Computed properties of Mg2Ir2LiZn3 (C222)

Mg2Ir2LiZn3 was derived from MgIrZn2 (I4/mmm) by replacing 25% of the Zn by Li in an ordered pattern.

How was it computed?
Structure relaxed by r2SCAN in the program VASP. Relaxed separately: PBEsol (VASP), the machine-learned potential PET-OMAD-S and TM (VASP).

Computing times, on virtual CPUs of a shared Intel Xeon server
Method | k-points | One run
r2SCAN (VASP) | 8×8×7 | not given
r2SCAN (GPAW) | 8×8×7 | 2.5 min on 8 CPUs
PBEsol (VASP) | 8×8×7 | not given
TM (VASP) | 8×8×7 | not given
PET-OMAD-S | n/a | under 1 s on 1 CPU
One run is the wall time to compute the 8-atom cell from scratch, at fixed geometry with those k-points, plus any analysis of its bands, orbitals and charges, which differs between methods.

TM is Tao and Mo's meta-GGA, which comes from an expansion of the density matrix. The density of states is a broadened average over interpolated bands, and can be 20% or more from the value at the Fermi level itself.

Where are the atoms?
The crystal is orthorhombic, C222 (No. 21), with a = 5.473 Å, b = 7.645 Å, c = 5.468 Å. Its sites are Mg 4k (1/4, 3/4, 0.235); Li 2a (0, 0, 0); Zn 2c (0, 1/2, 1/2), 2b (0, 1/2, 0), 2d (0, 0, 1/2); Ir 4k (1/4, 1/4, 0.265).

What does the calculation predict?
Property | r2SCAN | PBEsol | PET-OMAD-S | TM
Formation energy (eV/atom) | −0.320 | −0.256 | −0.266 | −0.217
Volume per atom (Å³) | 14.30 | 14.18 | 14.17 | 14.08
Bulk modulus (GPa) | n/a | n/a | 120 | n/a
Density of states within 0.4 eV of E_F (states/eV per atom) | 0.33 | 0.35 | n/a | 0.35

It has no band gap in r2SCAN.

What is known of its stability?
At 0 K, PET-OMAD-S finds no imaginary vibration in a supercell of 64 atoms.